Relaxed structures: SnSi2

Films of SnSi2 with (110) faces were cut to different thicknesses. Hydrogen caps every broken bond. The in-plane lattice was held at the bulk's, and all atoms relaxed.

SnSi2 (Imma), relaxed in PBE (VASP):
{"group": "Imma", "cell": {"a": 4.069, "b": 12.443, "c": 5.874}, "sites": [["Si", "8h", 0, 0.0688, 0.8607], ["Sn", "4e", 0, 0.25, 0.0874]]}

The (110) surface of SnSi2 (Imma), 3.9 Å film, hydrogen-capped, relaxed in PBE (VASP):
14
Lattice="7.1741 0.0001 0 -2.4048 5.3591 0 0 0 18.6891" pbc="T T F"
H 0.63 1.185 6.726
H 5.556 2.06 6.83
H 0.715 5.188 6.904
Si -0.364 1.861 7.623
H 3.908 3.049 8.142
Sn 0.684 4.156 8.294
Si 3.101 3.802 9.156
Si 6.536 0.522 9.533
Sn 1.779 0.168 10.395
H 5.729 1.276 10.547
Si 2.827 2.464 11.067
H -0.656 4.495 11.785
H 4.081 2.265 11.859
H 1.833 3.139 11.963

The (110) surface of SnSi2 (Imma), 5.8 Å film, hydrogen-capped, relaxed in PBE (VASP):
17
Lattice="7.1741 0.0001 0 -2.4048 5.3591 0 0 0 20.6226" pbc="T T F"
H 0.453 1.226 6.835
H 0.702 5.265 6.773
H 5.424 2.212 6.895
Si -0.497 2.012 7.691
H 3.869 3.395 8.105
Sn 0.608 4.312 8.217
Si 3.015 4.024 9.17
Si 6.381 0.766 9.663
Sn 1.706 0.334 10.311
Si 3.044 2.488 10.96
Si 5.253 1.809 11.452
Sn -0.536 3.799 12.405
H 5.155 0.753 12.518
Si 1.916 3.095 12.932
H 2.6 4.163 13.728
H 1.872 1.863 13.787
H -1.311 4.362 13.85

The (110) surface of SnSi2 (Imma), 7.7 Å film, hydrogen-capped, relaxed in PBE (VASP):
20
Lattice="7.1741 0.0001 0 -2.4048 5.3591 0 0 0 22.5561" pbc="T T F"
H 0.899 4.989 6.711
H 0.471 1.003 6.851
H 5.476 2.055 6.9
Si -0.455 1.824 7.702
H 3.982 3.184 8.143
Sn 0.734 4.098 8.191
Si 3.124 3.799 9.212
Si 6.439 0.572 9.677
Sn 1.786 0.159 10.227
Si 3.136 2.261 11.019
Si 5.349 1.546 11.537
Sn -0.476 3.648 12.329
Si 2.045 3.235 12.879
Si 5.36 0.008 13.345
H 4.502 0.623 14.414
Sn -1.828 5.068 14.366
Si 1.765 1.982 14.854
H 3.008 1.752 15.656
H 0.839 2.804 15.705
H 5.18 4.178 15.845

The (110) surface of SnSi2 (Imma), 9.7 Å film, hydrogen-capped, relaxed in PBE (VASP):
23
Lattice="7.1741 0.0001 0 -2.4048 5.3591 0 0 0 24.4896" pbc="T T F"
H 0.873 5.098 6.661
H 0.378 1.158 6.873
H 5.389 2.218 6.916
Si -0.544 1.987 7.721
H 3.91 3.308 8.168
Sn 0.672 4.26 8.168
Si 3.05 3.946 9.222
Si 6.358 0.716 9.69
Sn 1.728 0.345 10.193
Si 3.059 2.442 11.058
Si 5.266 1.682 11.557
Sn -0.538 3.79 12.245
Si 1.948 3.412 12.933
Si 5.252 0.207 13.432
Sn -1.876 5.166 14.296
Si 1.944 1.954 14.8
Si 4.134 1.214 15.268
H 4.039 0.147 16.322
Sn 5.48 3.199 16.321
Si 0.813 2.596 16.768
H 0.819 1.356 17.617
H 1.466 3.677 17.574
H 4.721 3.606 17.828
